Relaxed structures: CsAgCl3

One point defect at a time was put into CsAgCl3: Ag-on-Cl antisite (5-fold site); Ag vacancy (4-fold site); C interstitial. The perfect cell has 40 atoms. Its lattice was held, and the atoms relaxed.

A neutral Ag-on-Cl antisite (5-fold site) in CsAgCl3 (I4/mmm), 40-atom cell, relaxed in r2SCAN:
{"group": "Imm2", "cell": {"a": 10.251, "b": 21.251, "c": 10.251}, "sites": [["Ag", "2a", 0, 0, 0.1044], ["Ag", "4d", 0, 0.1227, 0.4958], ["Ag", "4d", 0, 0.1261, 0.991], ["Ag", "4d", 0, 0.3748, 0.497], ["Ag", "4d", 0, 0.3754, 0.9998], ["Cl", "2a", 0, 0, 0.4958], ["Cl", "2b", 0, 0.5, 0.009], ["Cl", "2b", 0, 0.5, 0.4976], ["Cl", "4d", 0, 0.1034, 0.2292], ["Cl", "4d", 0, 0.1186, 0.7541], ["Cl", "4d", 0, 0.2463, 0.4901], ["Cl", "4d", 0, 0.2545, 0.0023], ["Cl", "4d", 0, 0.3722, 0.7422], ["Cl", "4d", 0, 0.3756, 0.2536], ["Cl", "8e", 0.2421, 0.1175, 0.9969], ["Cl", "8e", 0.244, 0.1234, 0.4951], ["Cs", "4c", 0.2152, 0.5, 0.7649], ["Cs", "4c", 0.2441, 0.5, 0.2423], ["Cs", "8e", 0.2464, 0.248, 0.7462]]}

A neutral Ag-on-Cl antisite (5-fold site) in CsAgCl3 (I4/mmm), 40-atom cell, relaxed in PBEsol:
{"group": "Imm2", "cell": {"a": 10.114, "b": 20.817, "c": 10.114}, "sites": [["Ag", "2a", 0, 0, 0.1069], ["Ag", "4d", 0, 0.123, 0.4953], ["Ag", "4d", 0, 0.125, 0.9911], ["Ag", "4d", 0, 0.3749, 0.497], ["Ag", "4d", 0, 0.3753, 0.9994], ["Cl", "2a", 0, 0, 0.496], ["Cl", "2b", 0, 0.5, 0.0088], ["Cl", "2b", 0, 0.5, 0.4976], ["Cl", "4d", 0, 0.1039, 0.2309], ["Cl", "4d", 0, 0.1188, 0.7529], ["Cl", "4d", 0, 0.2472, 0.4899], ["Cl", "4d", 0, 0.2538, 0.0024], ["Cl", "4d", 0, 0.372, 0.7433], ["Cl", "4d", 0, 0.3759, 0.2523], ["Cl", "8e", 0.2431, 0.1173, 0.9971], ["Cl", "8e", 0.2446, 0.1238, 0.4947], ["Cs", "4c", 0.2148, 0.5, 0.7646], ["Cs", "4c", 0.2447, 0.5, 0.2422], ["Cs", "8e", 0.246, 0.2475, 0.7463]]}

A neutral Ag vacancy (4-fold site) in CsAgCl3 (I4/mmm), 40-atom cell, relaxed in r2SCAN:
{"group": "I4/mmm", "cell": {"a": 10.251, "c": 21.251}, "sites": [["Ag", "2a", 0, 0, 0], ["Ag", "4c", 0, 0.5, 0], ["Ag", "4d", 0, 0.5, 0.25], ["Ag", "4e", 0, 0, 0.2518], ["Cl", "4e", 0, 0, 0.1386], ["Cl", "4e", 0, 0, 0.3646], ["Cl", "8g", 0, 0.5, 0.115], ["Cl", "8i", 0, 0.2304, 0], ["Cl", "8j", 0, 0.268, 0.5], ["Cl", "16n", 0, 0.2622, 0.2501], ["Cs", "16m", 0.2468, 0.2468, 0.3761]]}

A neutral Ag vacancy (4-fold site) in CsAgCl3 (I4/mmm), 40-atom cell, relaxed in PBEsol:
{"group": "I4/mmm", "cell": {"a": 10.114, "c": 20.817}, "sites": [["Ag", "2a", 0, 0, 0], ["Ag", "4c", 0, 0.5, 0], ["Ag", "4d", 0, 0.5, 0.25], ["Ag", "4e", 0, 0, 0.252], ["Cl", "4e", 0, 0, 0.1378], ["Cl", "4e", 0, 0, 0.3658], ["Cl", "8g", 0, 0.5, 0.1177], ["Cl", "8i", 0, 0.2328, 0], ["Cl", "8j", 0, 0.2667, 0.5], ["Cl", "16n", 0, 0.2602, 0.2502], ["Cs", "16m", 0.2465, 0.2465, 0.3765]]}

A neutral C interstitial in CsAgCl3 (I4/mmm), 40-atom cell, relaxed in r2SCAN:
41
Lattice="-7.2485 -7.2485 0 -7.2485 7.2485 0 0 -7.2485 -10.6257" pbc="T T T"
Cl -5.44 -12.669 -10.599
Ag -7.297 -7.285 -10.598
Cl -9.148 -5.422 -10.597
Ag -7.291 -0.036 -10.597
Cl -5.436 -9.156 -10.482
Cl -5.525 -5.555 -10.517
Cl -1.817 -5.557 -10.516
Ag -3.67 -3.702 -10.484
Cl -9.153 -1.907 -10.48
Cs -10.917 -7.549 -8.213
Cs -7.453 -10.865 -8.077
Cs -7.138 -3.614 -8.074
Cl -7.392 -7.195 -7.855
Cs -3.673 -7.249 -7.897
Cl -3.672 -3.708 -7.901
Cl -7.192 0.059 -7.855
Cl -10.92 -4.013 -7.623
C -10.911 -4.555 -5.951
Cl -5.714 -9.289 -5.527
Cl -12.358 -5.466 -5.541
Cl -9.445 -5.442 -5.549
Cl -8.903 -2.008 -5.546
Ag -3.672 -3.633 -5.352
Cl -9.173 -8.943 -5.34
Ag -7.323 -7.26 -5.326
Cl -5.603 -5.446 -5.329
Cl -5.432 -1.705 -5.34
Ag -7.265 -0.005 -5.326
Cl -8.98 1.813 -5.33
Ag -10.92 -2.908 -4.578
Cl -7.374 -7.174 -2.797
Cl -3.671 -3.652 -2.828
Cl -7.214 0.075 -2.799
Cs -7.222 -3.584 -2.599
Cs -10.917 0.161 -2.578
Cs -7.367 3.664 -2.598
Cl -10.916 -3.96 -2.404
Cs -3.669 -0.191 -2.446
Ag -3.67 -3.663 -0.09
Cl -9.061 -1.812 -0.082
Cl -5.527 5.437 -0.082

A neutral C interstitial in CsAgCl3 (I4/mmm), 40-atom cell, relaxed in PBEsol:
41
Lattice="-7.1517 -7.1517 0 -7.1517 7.1517 0 0 -7.1517 -10.4085" pbc="T T T"
Cl -5.372 -12.499 -10.385
Ag -7.2 -7.189 -10.386
Cl -9.021 -5.35 -10.382
Ag -7.193 -0.036 -10.386
Cl -5.366 -9.032 -10.265
Cl -5.44 -5.481 -10.298
Cl -1.803 -5.481 -10.297
Ag -3.621 -3.648 -10.275
Cl -9.027 -1.88 -10.264
Cs -10.771 -7.439 -8.04
Cs -7.355 -10.727 -7.915
Cs -7.04 -3.576 -7.916
Cs -3.622 -7.157 -7.728
Cl -7.285 -7.106 -7.715
Cl -3.622 -3.656 -7.743
Cl -7.101 0.052 -7.719
Cl -10.781 -3.943 -7.508
C -10.769 -4.481 -5.832
Cl -5.663 -9.174 -5.408
Cl -12.219 -5.399 -5.428
Cl -9.305 -5.385 -5.443
Cl -8.756 -1.992 -5.44
Cl -9.053 -8.823 -5.228
Ag -7.225 -7.16 -5.211
Cl -5.527 -5.37 -5.217
Ag -3.622 -3.587 -5.241
Cl -5.352 -1.679 -5.229
Ag -7.166 -0.002 -5.213
Cl -8.864 1.788 -5.218
Ag -10.768 -2.835 -4.484
Cl -3.622 -3.601 -2.763
Cl -7.274 -7.077 -2.708
Cl -7.121 0.073 -2.711
Cs -7.126 -3.535 -2.548
Cs -10.773 0.176 -2.513
Cs -7.267 3.612 -2.544
Cl -10.772 -3.926 -2.356
Cs -3.62 -0.192 -2.399
Ag -3.62 -3.613 -0.08
Cl -8.947 -1.792 -0.083
Cl -5.445 5.361 -0.083
